Relaxed structures: Au3Cu

In Au3Cu, one Au atom in 24 was replaced by Ge, Mo or Sb. All runs used one cell of 32 atoms, in which the atoms and the lattice relaxed.

Au3Cu (Pm-3m), relaxed in r2SCAN+D3(BJ)-ATM:
{"group": "Pm-3m", "cell": {"a": 4.001}, "sites": [["Au", "3c", 0, 0.5, 0.5], ["Cu", "1a", 0, 0, 0]]}

Ge substituting for Au in Au3Cu (Pm-3m), 1 in 24, relaxed in r2SCAN:
{"group": "P4/mmm", "cell": {"a": 8.041, "c": 7.979}, "sites": [["Au", "1b", 0, 0, 0.5], ["Au", "1c", 0.5, 0.5, 0], ["Au", "1d", 0.5, 0.5, 0.5], ["Au", "2e", 0, 0.5, 0.5], ["Au", "2f", 0, 0.5, 0], ["Au", "8s", 0, 0.2486, 0.2461], ["Au", "8t", 0.2497, 0.5, 0.251], ["Cu", "4j", 0.2529, 0.2529, 0], ["Cu", "4k", 0.2493, 0.2493, 0.5], ["Ge", "1a", 0, 0, 0]]}

Ge substituting for Au in Au3Cu (Pm-3m), 1 in 24, relaxed in PBEsol:
{"group": "P4/mmm", "cell": {"a": 7.959, "c": 7.931}, "sites": [["Au", "1b", 0, 0, 0.5], ["Au", "1c", 0.5, 0.5, 0], ["Au", "1d", 0.5, 0.5, 0.5], ["Au", "2e", 0, 0.5, 0.5], ["Au", "2f", 0, 0.5, 0], ["Au", "8s", 0, 0.2486, 0.2464], ["Au", "8t", 0.2497, 0.5, 0.251], ["Cu", "4j", 0.2526, 0.2526, 0], ["Cu", "4k", 0.2493, 0.2493, 0.5], ["Ge", "1a", 0, 0, 0]]}

Ge substituting for Au in Au3Cu (Pm-3m), 1 in 24, relaxed in r2SCAN+D3(BJ)-ATM:
{"group": "P4/mmm", "cell": {"a": 8.016, "c": 7.959}, "sites": [["Au", "1b", 0, 0, 0.5], ["Au", "1c", 0.5, 0.5, 0], ["Au", "1d", 0.5, 0.5, 0.5], ["Au", "2e", 0, 0.5, 0.5], ["Au", "2f", 0, 0.5, 0], ["Au", "8s", 0, 0.2486, 0.2461], ["Au", "8t", 0.2497, 0.5, 0.251], ["Cu", "4j", 0.2526, 0.2526, 0], ["Cu", "4k", 0.2493, 0.2493, 0.5], ["Ge", "1a", 0, 0, 0]]}

Mo substituting for Au in Au3Cu (Pm-3m), 1 in 24, spin-polarized, relaxed in r2SCAN:
{"group": "P4/mmm", "cell": {"a": 8.05, "c": 7.976}, "sites": [["Au", "1b", 0, 0, 0.5], ["Au", "1c", 0.5, 0.5, 0], ["Au", "1d", 0.5, 0.5, 0.5], ["Au", "2e", 0, 0.5, 0.5], ["Au", "2f", 0, 0.5, 0], ["Au", "8s", 0, 0.2492, 0.2467], ["Au", "8t", 0.2499, 0.5, 0.2512], ["Cu", "4j", 0.2486, 0.2486, 0], ["Cu", "4k", 0.2492, 0.2492, 0.5], ["Mo", "1a", 0, 0, 0]]}

Mo substituting for Au in Au3Cu (Pm-3m), 1 in 24, spin-polarized, relaxed in PBEsol:
{"group": "P4/mmm", "cell": {"a": 7.906, "c": 8.027}, "sites": [["Au", "1b", 0, 0, 0.5], ["Au", "1c", 0.5, 0.5, 0], ["Au", "1d", 0.5, 0.5, 0.5], ["Au", "2e", 0, 0.5, 0.5], ["Au", "2f", 0, 0.5, 0], ["Au", "8s", 0, 0.2488, 0.2459], ["Au", "8t", 0.2497, 0.5, 0.2511], ["Cu", "4j", 0.2467, 0.2467, 0], ["Cu", "4k", 0.2486, 0.2486, 0.5], ["Mo", "1a", 0, 0, 0]]}

Mo substituting for Au in Au3Cu (Pm-3m), 1 in 24, spin-polarized, relaxed in r2SCAN+D3(BJ)-ATM:
{"group": "P4/mmm", "cell": {"a": 8.023, "c": 7.959}, "sites": [["Au", "1b", 0, 0, 0.5], ["Au", "1c", 0.5, 0.5, 0], ["Au", "1d", 0.5, 0.5, 0.5], ["Au", "2e", 0, 0.5, 0.5], ["Au", "2f", 0, 0.5, 0], ["Au", "8s", 0, 0.2492, 0.2468], ["Au", "8t", 0.2499, 0.5, 0.2511], ["Cu", "4j", 0.2486, 0.2486, 0], ["Cu", "4k", 0.2491, 0.2491, 0.5], ["Mo", "1a", 0, 0, 0]]}

Sb substituting for Au in Au3Cu (Pm-3m), 1 in 24, relaxed in r2SCAN:
{"group": "P4/mmm", "cell": {"a": 8.036, "c": 8.094}, "sites": [["Au", "1b", 0, 0, 0.5], ["Au", "1c", 0.5, 0.5, 0], ["Au", "1d", 0.5, 0.5, 0.5], ["Au", "2e", 0, 0.5, 0.5], ["Au", "2f", 0, 0.5, 0], ["Au", "8s", 0, 0.2523, 0.2533], ["Au", "8t", 0.2506, 0.5, 0.2504], ["Cu", "4j", 0.2567, 0.2567, 0], ["Cu", "4k", 0.252, 0.252, 0.5], ["Sb", "1a", 0, 0, 0]]}

Sb substituting for Au in Au3Cu (Pm-3m), 1 in 24, relaxed in PBEsol:
{"group": "P4/mmm", "cell": {"a": 7.962, "c": 8.028}, "sites": [["Au", "1b", 0, 0, 0.5], ["Au", "1c", 0.5, 0.5, 0], ["Au", "1d", 0.5, 0.5, 0.5], ["Au", "2e", 0, 0.5, 0.5], ["Au", "2f", 0, 0.5, 0], ["Au", "8s", 0, 0.2521, 0.253], ["Au", "8t", 0.2505, 0.5, 0.2505], ["Cu", "4j", 0.2559, 0.2559, 0], ["Cu", "4k", 0.2518, 0.2518, 0.5], ["Sb", "1a", 0, 0, 0]]}

Sb substituting for Au in Au3Cu (Pm-3m), 1 in 24, relaxed in r2SCAN+D3(BJ)-ATM:
{"group": "P4/mmm", "cell": {"a": 8.012, "c": 8.069}, "sites": [["Au", "1b", 0, 0, 0.5], ["Au", "1c", 0.5, 0.5, 0], ["Au", "1d", 0.5, 0.5, 0.5], ["Au", "2e", 0, 0.5, 0.5], ["Au", "2f", 0, 0.5, 0], ["Au", "8s", 0, 0.2522, 0.2531], ["Au", "8t", 0.2506, 0.5, 0.2504], ["Cu", "4j", 0.2563, 0.2563, 0], ["Cu", "4k", 0.2519, 0.2519, 0.5], ["Sb", "1a", 0, 0, 0]]}
